Relaxed structures: Hf5Hg

In Hf5Hg, every Hg atom was replaced by Mg or Ag. Each began in the structure of Hf5Hg, and the atoms and the lattice relaxed within its symmetry.

Hf5Hg (P4/mmm), relaxed in TM (VASP):
{"group": "P4/mmm", "cell": {"a": 3.142, "c": 13.015}, "sites": [["Hf", "1a", 0, 0, 0], ["Hf", "2g", 0, 0, 0.3372], ["Hf", "2h", 0.5, 0.5, 0.1714], ["Hg", "1d", 0.5, 0.5, 0.5]]}

Hf5Hg (P4/mmm), relaxed in MS2 (VASP):
{"group": "P4/mmm", "cell": {"a": 3.129, "c": 12.956}, "sites": [["Hf", "1a", 0, 0, 0], ["Hf", "2g", 0, 0, 0.336], ["Hf", "2h", 0.5, 0.5, 0.1707], ["Hg", "1d", 0.5, 0.5, 0.5]]}

Hf5Hg (P4/mmm), relaxed in HISS (our DFT code):
{"group": "P4/mmm", "cell": {"a": 3.216, "c": 12.954}, "sites": [["Hf", "1a", 0, 0, 0], ["Hf", "2g", 0, 0, 0.3408], ["Hf", "2h", 0.5, 0.5, 0.1757], ["Hg", "1d", 0.5, 0.5, 0.5]]}

Hf5Mg (P4/mmm), relaxed in PBEsol (our DFT code):
{"group": "P4/mmm", "cell": {"a": 3.092, "c": 13.634}, "sites": [["Hf", "1a", 0, 0, 0], ["Hf", "2g", 0, 0, 0.3221], ["Hf", "2h", 0.5, 0.5, 0.1646], ["Mg", "1d", 0.5, 0.5, 0.5]]}

Hf5Mg (P4/mmm), relaxed in LDA (GPAW):
{"group": "P4/mmm", "cell": {"a": 3.054, "c": 13.485}, "sites": [["Hf", "1a", 0, 0, 0], ["Hf", "2g", 0, 0, 0.3226], ["Hf", "2h", 0.5, 0.5, 0.1644], ["Mg", "1d", 0.5, 0.5, 0.5]]}

Hf5Mg (P4/mmm), relaxed in TM (VASP):
{"group": "P4/mmm", "cell": {"a": 3.112, "c": 13.548}, "sites": [["Hf", "1a", 0, 0, 0], ["Hf", "2g", 0, 0, 0.3257], ["Hf", "2h", 0.5, 0.5, 0.1665], ["Mg", "1d", 0.5, 0.5, 0.5]]}

Hf5Mg (P4/mmm), relaxed in MS2 (VASP):
{"group": "P4/mmm", "cell": {"a": 3.087, "c": 13.673}, "sites": [["Hf", "1a", 0, 0, 0], ["Hf", "2g", 0, 0, 0.3207], ["Hf", "2h", 0.5, 0.5, 0.1645], ["Mg", "1d", 0.5, 0.5, 0.5]]}

Hf5Mg (P4/mmm), relaxed in HISS (our DFT code):
{"group": "P4/mmm", "cell": {"a": 3.172, "c": 13.603}, "sites": [["Hf", "1a", 0, 0, 0], ["Hf", "2g", 0, 0, 0.3277], ["Hf", "2h", 0.5, 0.5, 0.1692], ["Mg", "1d", 0.5, 0.5, 0.5]]}

Hf5Mg (P4/mmm), relaxed in HSE06 (our DFT code):
{"group": "P4/mmm", "cell": {"a": 3.165, "c": 13.637}, "sites": [["Hf", "1a", 0, 0, 0], ["Hf", "2g", 0, 0, 0.3274], ["Hf", "2h", 0.5, 0.5, 0.1688], ["Mg", "1d", 0.5, 0.5, 0.5]]}

Hf5Ag (P4/mmm), relaxed in PBEsol (our DFT code):
{"group": "P4/mmm", "cell": {"a": 3.128, "c": 12.677}, "sites": [["Ag", "1d", 0.5, 0.5, 0.5], ["Hf", "1a", 0, 0, 0], ["Hf", "2g", 0, 0, 0.3425], ["Hf", "2h", 0.5, 0.5, 0.1754]]}

Hf5Ag (P4/mmm), relaxed in LDA (GPAW):
{"group": "P4/mmm", "cell": {"a": 3.096, "c": 12.509}, "sites": [["Ag", "1d", 0.5, 0.5, 0.5], ["Hf", "1a", 0, 0, 0], ["Hf", "2g", 0, 0, 0.3427], ["Hf", "2h", 0.5, 0.5, 0.175]]}

Hf5Ag (P4/mmm), relaxed in TM (VASP):
{"group": "P4/mmm", "cell": {"a": 3.139, "c": 12.718}, "sites": [["Ag", "1d", 0.5, 0.5, 0.5], ["Hf", "1a", 0, 0, 0], ["Hf", "2g", 0, 0, 0.3434], ["Hf", "2h", 0.5, 0.5, 0.1764]]}

Hf5Ag (P4/mmm), relaxed in MS2 (VASP):
{"group": "P4/mmm", "cell": {"a": 3.126, "c": 12.661}, "sites": [["Ag", "1d", 0.5, 0.5, 0.5], ["Hf", "1a", 0, 0, 0], ["Hf", "2g", 0, 0, 0.3419], ["Hf", "2h", 0.5, 0.5, 0.1757]]}

Hf5Ag (P4/mmm), relaxed in HISS (our DFT code):
{"group": "P4/mmm", "cell": {"a": 3.189, "c": 12.952}, "sites": [["Ag", "1d", 0.5, 0.5, 0.5], ["Hf", "1a", 0, 0, 0], ["Hf", "2g", 0, 0, 0.3434], ["Hf", "2h", 0.5, 0.5, 0.1786]]}

Hf5Ag (P4/mmm), relaxed in HSE06 (our DFT code):
{"group": "P4/mmm", "cell": {"a": 3.188, "c": 12.938}, "sites": [["Ag", "1d", 0.5, 0.5, 0.5], ["Hf", "1a", 0, 0, 0], ["Hf", "2g", 0, 0, 0.3435], ["Hf", "2h", 0.5, 0.5, 0.1782]]}
